Relaxed structures from a DFT study of Cr on Ge's site in GeO2 (P42/mnm)

They can include metastable forms and reference structures, such as a clean host or a free molecule. Learned potentials proposed many of the starting structures, and made any amorphous part.

A periodic cell (CrGe31O64, charge +2, atomic moments summing to 1.8 μB), relaxed in r2SCAN:
96
Lattice="0 8.8233 -5.7402 8.8233 0 -5.7402 -8.8233 0 -5.7402" pbc="T T T"
O 0.849 7.975 -15.812
O 1.342 5.766 -14.356
O -1.34 7.485 -14.36
O 3.057 7.481 -14.356
O 0.855 3.545 -12.913
O -0.858 5.274 -12.919
Ge -2.205 6.62 -12.915
Ge 2.206 6.618 -12.916
O -3.551 7.967 -12.919
O 0.86 7.963 -12.913
O 5.279 7.969 -12.913
O -1.35 3.066 -11.482
Ge -0.002 4.416 -11.482
O -3.065 5.76 -11.482
O 1.348 5.757 -11.482
O -5.759 7.476 -11.482
O -1.346 7.479 -11.482
O 3.067 7.476 -11.482
O -0.85 0.851 -10.071
O 0.855 3.544 -10.05
O 5.278 7.968 -10.05
Ge -2.224 2.225 -10.049
Ge 2.212 2.214 -10.037
O -3.557 3.558 -10.045
O 5.269 3.554 -10.048
O -5.267 5.268 -10.045
O -0.858 5.274 -10.045
O 3.553 5.271 -10.048
Ge -6.601 6.601 -10.049
Ge -2.205 6.619 -10.049
Ge 2.206 6.618 -10.048
Ge 6.611 6.612 -10.037
O -3.551 7.967 -10.045
O 0.86 7.963 -10.05
Ge -0.001 0.001 -8.593
O -3.059 1.344 -8.616
O 1.34 1.341 -8.62
O -5.76 3.065 -8.616
O -1.344 3.059 -8.616
O 3.063 3.065 -8.607
Ge -4.412 4.413 -8.609
Ge -0.001 4.413 -8.612
Ge 4.411 4.413 -8.614
O -3.064 5.76 -8.615
O 1.343 5.766 -8.608
O 5.759 5.76 -8.608
O -1.341 7.485 -8.604
O 3.057 7.481 -8.608
O -5.28 0.857 -7.173
O -0.862 0.862 -7.173
O 3.55 0.858 -7.179
Ge -6.611 2.214 -7.186
Ge -2.207 2.208 -7.176
Ge 2.204 2.205 -7.174
Ge 6.599 2.225 -7.174
O -3.555 3.555 -7.175
O 0.856 3.551 -7.179
O 5.266 3.558 -7.178
O -5.27 5.271 -7.175
O -0.856 5.281 -7.173
O 3.557 5.268 -7.178
Ge -2.213 6.612 -7.186
Ge 2.223 6.601 -7.174
O 0.849 7.975 -7.152
Ge -4.409 0 -5.742
Ge -0.001 0.001 -5.741
Ge 4.408 0.002 -5.741
O -7.498 1.327 -5.741
O -3.068 1.349 -5.742
O 1.345 1.346 -5.742
O 5.758 1.35 -5.742
O -5.768 3.057 -5.741
O -1.349 3.068 -5.742
O 3.064 3.066 -5.742
Ge -4.412 4.413 -5.742
Ge 0 4.409 -5.741
Ge 4.411 4.413 -5.741
O -3.056 5.768 -5.742
O 1.348 5.759 -5.742
O -1.327 7.498 -5.741
O -5.28 0.857 -4.31
O -0.861 0.862 -4.31
O 3.55 0.858 -4.304
Ge -2.207 2.208 -4.308
Ge 2.204 2.206 -4.309
O 0.856 3.551 -4.304
O -0.856 5.28 -4.31
Ge -4.412 0.001 -2.871
Ge -0.001 0.001 -2.89
Ge 4.411 0.001 -2.872
O -3.058 1.344 -2.868
O 1.339 1.341 -2.863
O -1.344 3.059 -2.868
Ge -0.001 4.412 -2.872
O -0.85 0.851 -1.412
Cr 0.001 0.002 -0.001

A periodic cell (CrGe31O64, atomic moments summing to 1.8 μB), relaxed in r2SCAN:
96
Lattice="0 8.8233 -5.7402 8.8233 0 -5.7402 -8.8233 0 -5.7402" pbc="T T T"
O 0.864 7.958 -15.77
O -1.348 7.478 -14.351
O 0.854 3.548 -12.914
O -0.858 5.272 -12.917
Ge -2.206 6.618 -12.916
Ge 2.205 6.618 -12.915
O -3.553 7.966 -12.917
O 0.859 7.964 -12.912
O 5.275 7.97 -12.914
O -1.352 3.069 -11.482
Ge -0.004 4.412 -11.482
O -3.065 5.759 -11.482
O 1.347 5.756 -11.481
O -5.757 7.473 -11.482
O -1.348 7.477 -11.482
O 3.067 7.477 -11.482
Ge -4.413 8.821 -11.482
O 0.859 7.965 -10.05
O -0.864 0.866 -10.032
Ge -2.207 2.207 -10.046
Ge 2.205 2.206 -10.044
O 0.853 3.548 -10.049
O -3.555 3.555 -10.046
O 5.268 3.555 -10.049
O -5.27 5.271 -10.046
O -0.858 5.272 -10.046
O 3.554 5.27 -10.049
Ge -6.618 6.619 -10.044
Ge -2.207 6.618 -10.048
Ge 2.205 6.619 -10.049
Ge 6.618 6.619 -10.044
O -3.554 7.966 -10.046
O 5.275 7.969 -10.049
Ge 0 0 -8.61
O 1.347 1.348 -8.611
O -3.069 1.351 -8.608
O -5.759 3.066 -8.612
O -1.352 3.071 -8.609
O 3.064 3.066 -8.612
O 7.472 3.071 -8.616
Ge -4.412 4.413 -8.611
Ge -0.001 4.412 -8.611
Ge 4.411 4.413 -8.612
O -7.473 5.754 -8.608
O -3.064 5.76 -8.612
O 1.35 5.755 -8.615
O 5.759 5.76 -8.611
O -5.754 7.474 -8.608
O -1.348 7.477 -8.613
O 3.068 7.474 -8.615
O -5.277 0.856 -7.174
O -0.86 0.861 -7.174
O 3.552 0.859 -7.177
Ge -6.618 2.207 -7.18
Ge -2.206 2.206 -7.175
Ge 2.205 2.207 -7.177
Ge 6.617 2.206 -7.179
O -3.555 3.554 -7.175
O 0.857 3.553 -7.177
O 5.269 3.554 -7.178
O -5.27 5.27 -7.174
O -0.854 5.278 -7.174
O 3.554 5.271 -7.178
Ge -2.206 6.619 -7.179
Ge 2.205 6.619 -7.178
O 0.863 7.96 -7.191
Ge -0.001 0.001 -5.742
Ge 4.412 0.004 -5.741
O -7.483 1.341 -5.742
O -3.068 1.348 -5.742
O 1.348 1.349 -5.742
O 5.755 1.352 -5.742
O -5.763 3.062 -5.741
O -1.349 3.07 -5.742
O 3.063 3.066 -5.742
Ge -4.412 4.413 -5.742
Ge 0.003 4.413 -5.741
Ge 4.411 4.412 -5.742
O -3.061 5.763 -5.741
O 1.352 5.756 -5.741
O -1.341 7.484 -5.742
O -5.276 0.856 -4.309
O -0.86 0.861 -4.311
O 3.552 0.859 -4.306
Ge -2.206 2.206 -4.31
Ge 2.205 2.207 -4.307
O 0.857 3.553 -4.306
O -0.855 5.277 -4.309
Ge -4.412 0.001 -2.871
Ge -0.002 0.002 -2.873
Ge 4.411 0.001 -2.871
O 1.347 1.348 -2.873
O -3.07 1.352 -2.876
Ge -0.001 4.412 -2.871
O -0.865 0.866 -1.453
Cr 0 0.002 -0.001

A periodic cell (CrGe31O64, charge -2), relaxed in r2SCAN:
96
Lattice="0 8.8233 -5.7402 8.8233 0 -5.7402 -8.8233 0 -5.7402" pbc="T T T"
O 0.86 7.937 -15.731
Ge -0.003 8.822 -14.366
O -1.357 7.469 -14.334
O 0.853 3.552 -12.917
O -0.864 5.272 -12.914
Ge -2.211 6.614 -12.918
Ge 2.203 6.62 -12.915
O -3.554 7.96 -12.914
O 0.861 7.962 -12.905
O 5.271 7.967 -12.919
Cr 0.03 0.031 -11.479
O -1.353 3.075 -11.482
O 3.075 3.078 -11.481
Ge -0.007 4.404 -11.482
O -3.069 5.755 -11.481
O 1.345 5.751 -11.482
O -5.751 7.473 -11.481
O -1.352 7.473 -11.481
O 3.071 7.479 -11.482
Ge -4.421 8.818 -11.482
Ge 2.201 2.203 -10.052
Ge 6.633 6.635 -10.057
O 0.86 7.962 -10.059
O -0.889 0.859 -9.991
Ge -2.182 2.182 -10.041
O -3.547 3.549 -10.045
O 0.853 3.551 -10.047
O 5.274 3.555 -10.049
O -5.275 5.279 -10.045
O -0.864 5.272 -10.049
O 3.554 5.276 -10.05
Ge -6.642 6.643 -10.041
Ge -2.211 6.614 -10.045
Ge 2.203 6.621 -10.05
O -3.554 7.96 -10.049
O 5.271 7.967 -10.045
O -3.087 1.359 -8.598
O 1.354 1.355 -8.605
O 5.736 1.359 -8.626
O -5.754 3.072 -8.606
O -1.352 3.082 -8.599
O 3.069 3.072 -8.618
Ge -4.409 4.415 -8.614
Ge -0.001 4.413 -8.611
Ge 4.414 4.416 -8.61
O -7.466 5.737 -8.598
O 1.358 5.737 -8.626
O -3.066 5.758 -8.605
O 5.757 5.758 -8.618
O -5.744 7.473 -8.599
O -1.358 7.468 -8.628
O 3.078 7.474 -8.624
O -5.273 0.855 -7.176
O -0.862 0.863 -7.165
O 3.553 0.863 -7.175
Ge -6.622 2.204 -7.171
Ge -2.205 2.205 -7.174
Ge 2.207 2.208 -7.18
Ge 6.642 2.182 -7.182
O 5.276 3.549 -7.178
O -3.55 3.555 -7.174
O 0.861 3.554 -7.175
O -5.27 5.276 -7.174
O -0.857 5.273 -7.179
O 3.549 5.279 -7.178
Ge -2.19 6.634 -7.166
Ge 2.18 6.643 -7.182
O 0.854 7.933 -7.23
Ge -0.001 0.001 -5.742
Ge 4.422 0.006 -5.742
O -3.074 1.345 -5.742
O 1.348 1.349 -5.742
O -7.472 1.352 -5.741
O 5.749 1.356 -5.742
O -1.347 3.074 -5.742
O 3.066 3.069 -5.743
Ge -4.408 4.417 -5.742
Ge 0.004 4.423 -5.742
Ge 4.41 4.411 -5.742
O 1.356 5.75 -5.741
O -3.07 5.754 -5.742
O -1.356 7.469 -5.744
O -5.273 0.856 -4.306
O -0.862 0.863 -4.319
O 3.553 0.863 -4.309
Ge -2.204 2.205 -4.31
Ge 2.207 2.208 -4.304
O 0.861 3.554 -4.308
O -0.857 5.274 -4.305
Ge -4.412 0.001 -2.871
Ge -0.003 -0.001 -2.857
Ge 4.412 0.001 -2.872
O 1.355 1.355 -2.879
O -1.353 3.081 -2.885
Ge -0.001 4.413 -2.872
O -0.889 0.86 -1.49

A periodic cell (CrGe31O64, charge -2, atomic moments summing to 3.6 μB), relaxed in r2SCAN:
96
Lattice="0 8.8233 -5.7402 8.8233 0 -5.7402 -8.8233 0 -5.7402" pbc="T T T"
O 0.879 7.944 -15.733
O -1.351 7.474 -14.347
O 0.858 3.555 -12.919
O -0.862 5.274 -12.915
Ge -2.207 6.617 -12.92
Ge 2.205 6.618 -12.916
O -3.551 7.963 -12.915
O 0.861 7.962 -12.912
O 5.269 7.965 -12.919
O -1.35 3.071 -11.482
Ge -0.003 4.407 -11.482
O -3.067 5.757 -11.482
O 1.344 5.755 -11.482
O -5.755 7.475 -11.482
O -1.348 7.477 -11.482
O 3.069 7.48 -11.482
Ge -4.418 8.821 -11.482
Ge 2.203 2.205 -10.053
Ge 6.619 6.621 -10.053
O 0.861 7.963 -10.052
O -0.88 0.881 -9.993
Ge -2.192 2.192 -10.041
O -3.549 3.55 -10.047
O 0.858 3.555 -10.045
O 5.272 3.552 -10.048
O -5.274 5.276 -10.046
O -0.862 5.274 -10.048
O 3.551 5.274 -10.048
Ge -6.633 6.633 -10.041
Ge -2.208 6.617 -10.044
Ge 2.205 6.619 -10.048
O -3.552 7.963 -10.048
O 5.268 7.965 -10.045
Ge -0.001 0.001 -8.622
O -3.083 1.355 -8.604
O 1.35 1.351 -8.607
O 5.741 1.356 -8.62
O -5.756 3.069 -8.61
O -1.355 3.083 -8.604
O 3.067 3.07 -8.614
O 7.468 3.083 -8.62
Ge -4.412 4.413 -8.613
Ge 0 4.413 -8.612
Ge 4.411 4.413 -8.61
O -7.469 5.742 -8.604
O 1.355 5.742 -8.62
O -3.068 5.756 -8.609
O 5.755 5.756 -8.614
O -5.742 7.47 -8.604
O -1.352 7.474 -8.617
O 3.081 7.47 -8.62
O -5.27 0.86 -7.179
O -0.862 0.863 -7.171
O 3.55 0.863 -7.175
Ge -6.62 2.205 -7.17
Ge -2.207 2.207 -7.176
Ge 2.206 2.208 -7.179
Ge 6.631 2.192 -7.182
O 5.274 3.55 -7.177
O -3.552 3.552 -7.176
O 0.86 3.551 -7.175
O -5.273 5.274 -7.176
O -0.859 5.271 -7.178
O 3.549 5.276 -7.177
Ge -2.204 6.621 -7.17
Ge 2.19 6.633 -7.182
O 0.878 7.944 -7.23
Ge -0.001 0.001 -5.742
Ge 4.417 0.004 -5.742
O -3.07 1.345 -5.742
O 1.347 1.348 -5.742
O -7.447 1.377 -5.742
O 5.753 1.351 -5.742
O -5.746 3.08 -5.741
O -1.345 3.071 -5.742
O 3.066 3.068 -5.742
Ge -4.412 4.413 -5.742
Ge 0.002 4.419 -5.741
Ge 4.411 4.412 -5.741
O -3.079 5.746 -5.742
O 1.35 5.754 -5.741
O -1.377 7.448 -5.741
O -5.27 0.86 -4.304
O -0.862 0.863 -4.312
O 3.55 0.862 -4.308
Ge -2.206 2.207 -4.309
Ge 2.206 2.208 -4.304
O 0.86 3.551 -4.308
O -0.859 5.27 -4.304
Ge -4.412 0.001 -2.872
Ge -0.001 0.001 -2.861
Ge 4.411 0.001 -2.871
O 1.35 1.351 -2.876
Ge -0.001 4.413 -2.871
O -0.88 0.88 -1.49
Cr -0.001 0 -0.001

A periodic cell (CrGe31O64, charge -1, atomic moments summing to 2.7 μB), relaxed in r2SCAN:
96
Lattice="0 8.8233 -5.7402 8.8233 0 -5.7402 -8.8233 0 -5.7402" pbc="T T T"
O 0.878 7.946 -15.731
O -1.354 7.471 -14.347
O 0.855 3.557 -12.918
O -0.86 5.272 -12.915
Ge -2.207 6.618 -12.92
Ge 2.205 6.619 -12.915
O -3.553 7.964 -12.915
O 0.859 7.965 -12.91
O 5.267 7.969 -12.918
O -1.353 3.069 -11.482
Ge -0.004 4.406 -11.482
O -3.065 5.76 -11.482
O 1.347 5.756 -11.482
O -5.756 7.472 -11.482
O -1.35 7.475 -11.482
O 3.068 7.477 -11.482
Ge -4.419 8.821 -11.482
Ge 2.203 2.205 -10.053
Ge 6.619 6.62 -10.053
O 0.859 7.965 -10.053
O -0.879 0.88 -9.991
Ge -2.191 2.191 -10.04
O -3.552 3.552 -10.047
O 0.855 3.557 -10.045
O 5.27 3.554 -10.047
O -5.272 5.273 -10.047
O -0.86 5.272 -10.048
O 3.553 5.272 -10.047
Ge -6.634 6.634 -10.04
Ge -2.208 6.617 -10.044
Ge 2.205 6.619 -10.049
O -3.554 7.964 -10.048
O 5.267 7.968 -10.045
Ge -0.001 0.001 -8.622
O -3.082 1.358 -8.602
O 1.353 1.354 -8.606
O 5.742 1.358 -8.622
O -5.758 3.067 -8.61
O -1.358 3.082 -8.602
O 3.066 3.067 -8.614
O 7.466 3.082 -8.622
Ge -4.412 4.412 -8.613
Ge -0.001 4.413 -8.612
Ge 4.411 4.413 -8.61
O -7.467 5.743 -8.602
O 1.357 5.743 -8.622
O -3.067 5.758 -8.609
O 5.756 5.758 -8.614
O -5.743 7.468 -8.602
O -1.354 7.471 -8.617
O 3.08 7.467 -8.622
O -5.268 0.857 -7.178
O -0.86 0.86 -7.17
O 3.552 0.861 -7.175
Ge -6.62 2.205 -7.17
Ge -2.206 2.207 -7.176
Ge 2.206 2.208 -7.18
Ge 6.632 2.191 -7.183
O -3.554 3.554 -7.176
O 0.859 3.554 -7.175
O 5.271 3.552 -7.177
O -5.271 5.271 -7.177
O -0.856 5.269 -7.178
O 3.551 5.273 -7.176
Ge -2.204 6.621 -7.17
Ge 2.19 6.634 -7.183
O 0.877 7.946 -7.232
Ge -0.001 0.001 -5.742
Ge 4.418 0.005 -5.742
O -3.069 1.348 -5.742
O -7.445 1.38 -5.742
O 1.349 1.35 -5.742
O 5.755 1.353 -5.742
O -5.747 3.079 -5.741
O -1.348 3.069 -5.742
O 3.064 3.066 -5.742
Ge -4.412 4.413 -5.742
Ge 0.003 4.419 -5.742
Ge 4.411 4.413 -5.741
O -3.078 5.747 -5.741
O 1.352 5.756 -5.742
O -1.38 7.445 -5.741
O -5.268 0.857 -4.305
O -0.86 0.86 -4.313
O 3.552 0.861 -4.308
Ge -2.206 2.207 -4.309
Ge 2.206 2.208 -4.304
O 0.859 3.553 -4.308
O -0.857 5.268 -4.305
Ge -4.412 0.001 -2.871
Ge 0 0.001 -2.861
Ge 4.411 0.001 -2.872
O 1.353 1.354 -2.877
Ge -0.001 4.412 -2.872
O -0.879 0.88 -1.492
Cr 0 0.001 -0.001

A periodic cell (CrGe31O64, charge +1, atomic moments summing to 0.9 μB), relaxed in r2SCAN:
96
Lattice="0 8.8233 -5.7402 8.8233 0 -5.7402 -8.8233 0 -5.7402" pbc="T T T"
O 0.85 7.973 -15.809
O 1.344 5.766 -14.353
O -1.34 7.484 -14.359
O 3.057 7.48 -14.353
O 0.856 3.544 -12.91
O -0.857 5.271 -12.917
Ge -2.205 6.618 -12.911
Ge 2.207 6.616 -12.912
O -3.552 7.966 -12.917
O 0.861 7.962 -12.912
O 5.279 7.967 -12.91
Cr 0 0.004 -11.48
O -1.349 3.065 -11.479
O 3.055 3.055 -11.479
Ge -4.413 4.413 -11.479
Ge 0 4.417 -11.479
O -3.064 5.759 -11.48
O 1.349 5.756 -11.479
O -5.76 7.476 -11.479
O -1.346 7.478 -11.48
O 3.066 7.475 -11.479
O -0.85 0.85 -10.069
Ge -2.226 2.226 -10.047
Ge 2.214 2.214 -10.034
O 0.855 3.543 -10.049
O -3.558 3.558 -10.043
O 5.269 3.554 -10.045
O -5.266 5.267 -10.043
O -0.857 5.272 -10.042
O 3.555 5.269 -10.046
Ge -6.6 6.599 -10.047
Ge -2.205 6.618 -10.048
Ge 2.206 6.617 -10.045
Ge 6.611 6.61 -10.035
O -3.552 7.966 -10.042
O 0.86 7.963 -10.048
O 5.279 7.967 -10.048
Ge 0 0 -8.59
O -3.057 1.343 -8.614
O 1.34 1.34 -8.618
O -5.76 3.064 -8.614
O -1.344 3.057 -8.614
O 3.063 3.064 -8.605
Ge -4.412 4.413 -8.607
Ge 0 4.411 -8.61
Ge 4.412 4.412 -8.613
O -3.063 5.76 -8.613
O 1.344 5.766 -8.605
O 5.76 5.76 -8.605
O -1.341 7.484 -8.601
O 3.057 7.48 -8.605
Ge 0.001 8.822 -8.63
O -5.279 0.857 -7.171
O -0.86 0.861 -7.172
O 3.552 0.857 -7.177
Ge -6.609 2.215 -7.185
Ge -2.206 2.206 -7.172
Ge 2.205 2.205 -7.171
Ge 6.597 2.226 -7.171
O -3.555 3.554 -7.173
O 0.857 3.551 -7.177
O 5.265 3.558 -7.176
O -5.269 5.269 -7.173
O -0.855 5.279 -7.171
O 3.558 5.267 -7.176
Ge -2.213 6.61 -7.184
Ge 2.225 6.598 -7.171
O 0.85 7.974 -7.151
Ge -4.407 0 -5.739
Ge 0 0 -5.74
Ge 4.406 0 -5.739
O -7.497 1.325 -5.74
O -3.066 1.348 -5.739
O 1.346 1.345 -5.739
O 5.759 1.349 -5.739
O -1.349 3.067 -5.739
O 3.064 3.065 -5.74
Ge -4.411 4.412 -5.739
Ge 0 4.406 -5.739
O -3.055 5.767 -5.739
O 1.348 5.759 -5.739
O -1.326 7.497 -5.739
O -5.279 0.856 -4.308
O -0.86 0.861 -4.307
O 3.552 0.857 -4.302
Ge -2.206 2.206 -4.305
Ge 2.205 2.205 -4.308
O 0.857 3.551 -4.302
O -0.856 5.278 -4.308
Ge -4.412 0 -2.869
Ge 4.412 0 -2.869
O -3.057 1.343 -2.865
O 1.34 1.34 -2.86
O -1.343 3.057 -2.864
Ge 0 4.411 -2.869
O -0.849 0.85 -1.409

A periodic cell (CrGe31O64, charge +1, net moment 1 μB), relaxed in HSE06:
96
Lattice="0 8.8233 -5.7402 8.8233 0 -5.7402 -8.8233 0 -5.7402" pbc="T T T"
O 0.841 7.981 -15.815
O 1.348 5.77 -14.355
O -1.345 7.479 -14.36
O 3.053 7.476 -14.355
O 0.852 3.547 -12.911
O -0.852 5.267 -12.916
Ge -2.205 6.619 -12.91
Ge 2.206 6.617 -12.915
O -3.557 7.972 -12.916
O 0.854 7.969 -12.913
O 5.275 7.972 -12.911
O -1.354 3.058 -11.48
Ge 0.002 4.417 -11.48
O -3.06 5.763 -11.479
O 1.354 5.763 -11.479
O -5.766 7.47 -11.48
O -1.35 7.474 -11.48
O 3.06 7.469 -11.48
Ge 4.406 8.821 -11.479
O -0.841 0.841 -10.076
Ge -2.23 2.229 -10.046
Ge 2.214 2.214 -10.037
O 0.851 3.547 -10.048
O -3.563 3.563 -10.043
O 5.265 3.558 -10.046
O -5.261 5.261 -10.043
O -0.852 5.267 -10.043
O 3.559 5.265 -10.046
Ge -6.596 6.596 -10.046
Ge -2.205 6.619 -10.049
Ge 2.206 6.617 -10.044
Ge 6.611 6.611 -10.037
O -3.557 7.972 -10.042
O 0.855 7.968 -10.046
O 5.275 7.972 -10.048
Ge 0.001 -0.001 -8.589
O -3.053 1.347 -8.615
O 1.345 1.345 -8.62
O -5.766 3.058 -8.613
O -1.348 3.053 -8.615
O 3.057 3.058 -8.606
Ge -8.823 4.412 -8.609
Ge -4.412 4.412 -8.605
Ge 0 4.412 -8.609
Ge 4.412 4.412 -8.614
O -3.057 5.766 -8.612
O 1.348 5.77 -8.604
O 5.766 5.766 -8.607
O -1.345 7.479 -8.599
O 3.053 7.476 -8.604
O -5.275 0.852 -7.171
O -0.854 0.855 -7.173
O 3.557 0.852 -7.176
Ge -6.61 2.214 -7.182
Ge -2.206 2.205 -7.175
Ge 2.205 2.205 -7.17
Ge 6.593 2.23 -7.173
O -3.559 3.558 -7.173
O 0.851 3.556 -7.176
O 5.26 3.563 -7.176
O -5.265 5.265 -7.173
O -0.851 5.275 -7.172
O 3.562 5.261 -7.176
Ge -2.213 6.611 -7.181
Ge 2.229 6.595 -7.173
O 0.841 7.982 -7.145
Cr -8.822 0.002 -5.74
Ge -4.407 0.002 -5.739
Ge 0 0 -5.739
O -7.501 1.322 -5.739
O 1.35 1.35 -5.739
O -3.06 1.354 -5.739
O 5.765 1.354 -5.739
O -5.774 3.05 -5.739
O -1.354 3.06 -5.739
O 3.06 3.061 -5.739
Ge -4.411 4.412 -5.739
Ge -0.002 4.407 -5.739
Ge 4.411 4.412 -5.74
O -3.049 5.773 -5.739
O 1.354 5.765 -5.739
O -1.323 7.5 -5.739
O -5.275 0.852 -4.307
O -0.854 0.855 -4.305
O 3.557 0.852 -4.302
Ge -2.206 2.206 -4.303
Ge 2.204 2.204 -4.309
O 0.852 3.556 -4.302
O -0.851 5.275 -4.307
Ge -4.412 0 -2.869
Ge 0.001 -0.001 -2.891
Ge 4.412 0 -2.869
O -3.053 1.347 -2.863
O 1.345 1.345 -2.859
O -1.347 3.053 -2.863
O -0.841 0.841 -1.403

A periodic cell (CrGe31O64, net moment 2 μB), relaxed in HSE06:
96
Lattice="0 8.8233 -5.7402 8.8233 0 -5.7402 -8.8233 0 -5.7402" pbc="T T T"
O 0.859 7.965 -15.769
O -1.354 7.471 -14.351
O 0.85 3.552 -12.915
O -0.854 5.267 -12.917
Ge -2.207 6.618 -12.915
Ge 2.205 6.619 -12.916
O -3.559 7.971 -12.917
O 0.854 7.97 -12.913
O 5.271 7.974 -12.915
O -1.355 3.061 -11.482
Ge -0.003 4.411 -11.481
O -3.061 5.764 -11.481
O 1.353 5.762 -11.481
O -5.765 7.47 -11.482
O -1.353 7.472 -11.482
O 3.061 7.471 -11.481
O -0.859 0.859 -10.032
Ge -2.205 2.206 -10.043
Ge 2.205 2.207 -10.047
O -3.559 3.558 -10.046
O 0.849 3.551 -10.048
O 5.264 3.559 -10.049
O -5.266 5.267 -10.046
O -0.854 5.267 -10.047
O 3.558 5.266 -10.048
Ge -6.619 6.62 -10.043
Ge -2.207 6.618 -10.048
Ge 2.204 6.62 -10.046
Ge 6.617 6.619 -10.047
O -3.559 7.971 -10.047
O 0.853 7.97 -10.05
O 5.272 7.974 -10.048
Ge 0 0 -8.609
O -3.066 1.355 -8.608
O 1.353 1.354 -8.611
O 5.756 1.355 -8.615
O -5.765 3.06 -8.611
O -1.355 3.067 -8.608
O 3.058 3.06 -8.612
O 7.468 3.068 -8.615
Ge -4.412 4.413 -8.612
Ge -0.001 4.413 -8.612
Ge 4.411 4.413 -8.612
O -7.469 5.758 -8.608
O -3.06 5.765 -8.611
O 1.354 5.758 -8.615
O 5.764 5.765 -8.612
O -5.758 7.47 -8.608
O -1.354 7.472 -8.612
O 3.065 7.47 -8.615
O -5.272 0.852 -7.175
O -0.854 0.855 -7.173
O 3.557 0.855 -7.177
Ge -6.619 2.207 -7.177
Ge -2.206 2.206 -7.177
Ge 2.205 2.207 -7.175
Ge 6.618 2.206 -7.181
O -3.56 3.559 -7.175
O 0.852 3.558 -7.177
O 5.265 3.558 -7.177
O -5.265 5.266 -7.175
O -0.85 5.273 -7.175
O 3.558 5.267 -7.178
Ge -2.206 6.619 -7.177
Ge 2.204 6.62 -7.181
O 0.858 7.966 -7.192
Ge -4.414 -0.001 -5.742
Ge 0 0.001 -5.741
Ge 4.412 0.003 -5.741
O -7.484 1.34 -5.741
O -3.062 1.354 -5.741
O 1.352 1.353 -5.742
O 5.763 1.355 -5.742
O -5.767 3.058 -5.742
O -1.355 3.063 -5.742
O 3.06 3.062 -5.741
Ge -4.412 4.413 -5.741
Ge 0.001 4.414 -5.742
Ge 4.411 4.413 -5.742
O -3.057 5.767 -5.742
O 1.354 5.764 -5.742
O -1.341 7.485 -5.742
O -5.273 0.851 -4.308
O -0.855 0.856 -4.311
O 3.558 0.855 -4.307
Ge -2.206 2.206 -4.306
Ge 2.205 2.207 -4.309
O 0.853 3.559 -4.307
O -0.85 5.273 -4.308
Ge -4.412 0.001 -2.872
Ge -0.001 0.002 -2.874
Ge 4.411 0.001 -2.872
O 1.353 1.354 -2.872
Ge 0 4.413 -2.872
O -0.86 0.861 -1.455
Cr 0 0.002 -0.002

A periodic cell (CrGe31O64, charge -1, net moment 3 μB), relaxed in HSE06:
96
Lattice="0 8.8233 -5.7402 8.8233 0 -5.7402 -8.8233 0 -5.7402" pbc="T T T"
O 0.874 7.95 -15.72
O -1.362 7.463 -14.347
O 0.851 3.562 -12.919
O -0.857 5.266 -12.915
Ge -2.208 6.617 -12.917
Ge 2.205 6.619 -12.916
O -3.559 7.968 -12.915
O 0.854 7.97 -12.907
O 5.262 7.973 -12.919
O -1.354 3.059 -11.482
Ge -0.004 4.404 -11.482
O -3.062 5.763 -11.481
O 1.353 5.761 -11.481
O -5.766 7.471 -11.482
O -1.355 7.47 -11.482
O 3.062 7.471 -11.482
Ge -4.42 8.82 -11.482
Ge 2.205 2.206 -10.06
Ge 6.617 6.619 -10.06
O 0.854 7.97 -10.056
O -0.875 0.875 -9.98
Ge -2.186 2.187 -10.037
O -3.555 3.555 -10.048
O 0.85 3.561 -10.044
O 5.265 3.559 -10.045
O -5.27 5.27 -10.048
O -0.857 5.266 -10.049
O 3.557 5.267 -10.045
Ge -6.638 6.639 -10.037
Ge -2.208 6.617 -10.046
Ge 2.205 6.619 -10.047
O -3.559 7.968 -10.049
O 5.262 7.974 -10.044
Ge -0.001 0.001 -8.618
O -3.078 1.362 -8.6
O 1.361 1.362 -8.607
O 5.744 1.361 -8.623
O -5.763 3.062 -8.608
O -1.362 3.079 -8.6
O 3.06 3.062 -8.615
O 7.462 3.08 -8.623
Ge -4.412 4.413 -8.616
Ge -0.001 4.412 -8.612
Ge 4.411 4.413 -8.608
O -7.463 5.746 -8.6
O 1.36 5.745 -8.623
O -3.061 5.763 -8.609
O 5.762 5.763 -8.615
O -5.746 7.463 -8.6
O -1.362 7.463 -8.617
O 3.078 7.464 -8.623
O -5.263 0.852 -7.179
O -0.855 0.856 -7.167
O 3.558 0.857 -7.175
Ge -6.619 2.206 -7.164
Ge -2.207 2.207 -7.176
Ge 2.207 2.208 -7.178
Ge 6.637 2.187 -7.188
O -3.558 3.559 -7.179
O 0.856 3.559 -7.174
O 5.269 3.555 -7.175
O -5.266 5.267 -7.178
O -0.851 5.264 -7.179
O 3.553 5.27 -7.176
Ge -2.206 6.619 -7.164
Ge 2.185 6.639 -7.188
O 0.874 7.95 -7.244
Ge -0.001 0.001 -5.741
Ge 4.419 0.005 -5.741
O -7.438 1.386 -5.742
O -3.064 1.354 -5.741
O 1.354 1.355 -5.742
O 5.765 1.354 -5.742
O -5.745 3.08 -5.742
O -1.354 3.064 -5.741
O 3.06 3.062 -5.741
Ge -4.412 4.413 -5.742
Ge 0.003 4.421 -5.742
Ge 4.411 4.413 -5.742
O -3.08 5.745 -5.742
O 1.353 5.766 -5.742
O -1.386 7.439 -5.742
O -5.263 0.852 -4.304
O -0.855 0.856 -4.316
O 3.558 0.858 -4.309
Ge -2.206 2.207 -4.306
Ge 2.206 2.208 -4.305
O 0.856 3.56 -4.309
O -0.851 5.264 -4.304
Ge -4.412 0.001 -2.872
Ge -0.001 0.001 -2.865
Ge 4.411 0.001 -2.872
O 1.361 1.362 -2.876
Ge 0 4.413 -2.871
O -0.875 0.875 -1.504
Cr -0.001 0.001 -0.002
